Monoclinic Rb2ZrF4Cl2 from first principles

Rb2ZrF4Cl2 was derived from Rb2TiF4Cl2 (C2/m) by replacing Ti by Zr.

Method
The geometry is from r2SCAN (our DFT code, 500 eV cutoff) under symmetry constraints. Values from the hybrid HSE06 (our DFT code), PBEsol (our DFT code) and the machine-learned potential SevenNet-0 follow a separate relaxation.

Computing times, on virtual CPUs of a shared AMD EPYC server
Method | k-points | One run
r2SCAN (our DFT code) | 5×5×5 | 50 s on 1 CPU
PBEsol (our DFT code) | 5×5×5 | 25 s on 1 CPU
r2SCAN+D3(BJ) (our DFT code) | 5×5×5 | 1.7 min on 1 CPU
TM (VASP) | 5×5×5 | not given
DD-RSH-CAM (VASP) | 3×3×3 | not given
HSE06 (our DFT code) | 3×3×3 | 38 s on 1 CPU
SevenNet-0 | n/a | under 1 s on 1 CPU
One run is the wall time to compute the 9-atom cell from scratch, at fixed geometry with those k-points, plus any analysis of its bands, orbitals and charges, which differs between methods. One run of DD-RSH-CAM (VASP) leaves out the run for its permittivity. Semilocal runs correct the energies, forces and stresses of HSE06 (our DFT code) for a coarse k-mesh, and a single run's time leaves them out.

The HSE06 k-mesh is coarse, which can put its gap about 0.05 eV off.

Structure
The crystal is monoclinic (C2/m). Its primitive cell in extended XYZ format, in Å:
9
Lattice="6.1966 -3.1523 -0.0397 6.1966 3.1523 -0.0397 -0.3102 0 5.1946" pbc="T T T"
F 6.716 -1.697 1.225
F 5.367 1.697 3.89
F 5.367 -1.697 3.89
F 6.716 1.697 1.225
Cl 2.047 0 4.265
Cl 10.036 0 0.85
Zr 0 0 0
Rb 4.377 0 1.789
Rb 7.706 0 3.326

Rb has 4 F at 2.88 to 2.94 Å; Zr has 2 Cl at 2.53 and 4 F at 2.00 Å.

Properties
Band gap (eV): r2SCAN gives 5.63, HSE06 gives 6.74, PBEsol gives 5.14
Formation energy (eV/atom): r2SCAN gives −3.205, HSE06 gives −3.077, PBEsol gives −2.948, SevenNet-0 gives −2.915
Volume per atom (Å³): r2SCAN gives 22.54, HSE06 gives 23.76, PBEsol gives 22.43, SevenNet-0 gives 23.62
Mean static permittivity: r2SCAN gives 6.8, PBEsol gives 7.8
Bulk modulus (GPa): HSE06 gives 14, PBEsol gives 16, SevenNet-0 gives 14
Harmonic-mean electron mass (m_e): HSE06 gives 4.521, PBEsol gives 4.696

In r2SCAN the gap is nearly direct; the valence edge is mainly Cl p; the conduction edge is mainly Zr d. The hybrid DD-RSH-CAM in the program VASP disagrees on the band gap, giving 9.53 eV.

Stability
At 0 K, r2SCAN finds no imaginary vibration at the zone centre.